Computed properties of GeSSe (P21/m)

This crystal was modelled from SnSSe (P21/m; itself made from SnSe2 by substitution) by replacing Sn by Ge.

PBE+D3(BJ): plane-wave DFT (VASP), gave the structure

Computing times, on virtual CPUs of a shared server
Method | k-points | One run
PBE+D3(BJ) (VASP) | 4×9×4 | 3 min on 4 CPUs
One run is the wall time to compute the 12-atom cell from scratch, at fixed geometry with those k-points, plus any analysis of its bands, orbitals and charges, which differs between methods.

The density of states is a broadened average over interpolated bands, and can be 20% or more from the value at the Fermi level itself. The formation energy's elemental references include the S8 molecule.

Property | PBE+D3(BJ)
Formation energy (eV/atom) | −0.237
Volume per atom (Å³) | 20.92
Density of states within 0.4 eV of E_F (states/eV per atom) | 0.19

It has no band gap in PBE+D3(BJ).

The crystal is monoclinic (P21/m). Its primitive cell in fractional coordinates:
a, b, c = 8.504, 3.494, 8.453 Å; α, β, γ = 90°, 91.65°, 90°
S 0.1703 0.75 0.0955
S 0.8297 0.25 0.9045
S 0.0733 0.75 0.6611
S 0.9267 0.25 0.3389
Se 0.4093 0.25 0.8316
Se 0.6651 0.75 0.5749
Se 0.3349 0.25 0.4251
Se 0.5907 0.75 0.1684
Ge 0.6313 0.75 0.8739
Ge 0.8794 0.25 0.6239
Ge 0.1206 0.75 0.3761
Ge 0.3687 0.25 0.1261